Relaxed structures: Sn2Sb3O10

In Sn2Sb3O10, a fraction x of the Sn atoms was replaced by Ge. Every composition used one cell of 15 atoms with 2 of these sites, and the atoms and the lattice relaxed.

SnGeSb3O10 (C2), unstable to distortion according to a learned potential, relaxed in PBEsol (VASP):
{"group": "C2", "cell": {"a": 5.373, "b": 14.269, "c": 5.0, "beta": 95.68}, "sites": [["Ge", "2a", 0, 0.0746, 0], ["O", "4c", 0.1398, 0.161, 0.2591], ["O", "4c", 0.1498, 0.7488, 0.2849], ["O", "4c", 0.1812, 0.3577, 0.2157], ["O", "4c", 0.1932, 0.9578, 0.2039], ["O", "4c", 0.2174, 0.5597, 0.183], ["Sb", "2a", 0, 0.46, 0], ["Sb", "2b", 0, 0.2664, 0.5], ["Sb", "2b", 0, 0.6339, 0.5], ["Sn", "2a", 0, 0.8426, 0]]}

Ge2Sb3O10 (C2/m), unstable to distortion according to a learned potential, relaxed in PBEsol (VASP):
{"group": "C2/m", "cell": {"a": 5.318, "b": 14.039, "c": 4.873, "beta": 96.82}, "sites": [["Ge", "4g", 0, 0.3873, 0], ["O", "4i", 0.188, 0.5, 0.2071], ["O", "8j", 0.1376, 0.2963, 0.2643], ["O", "8j", 0.2133, 0.1019, 0.1938], ["Sb", "2a", 0, 0, 0], ["Sb", "4h", 0, 0.1845, 0.5]]}
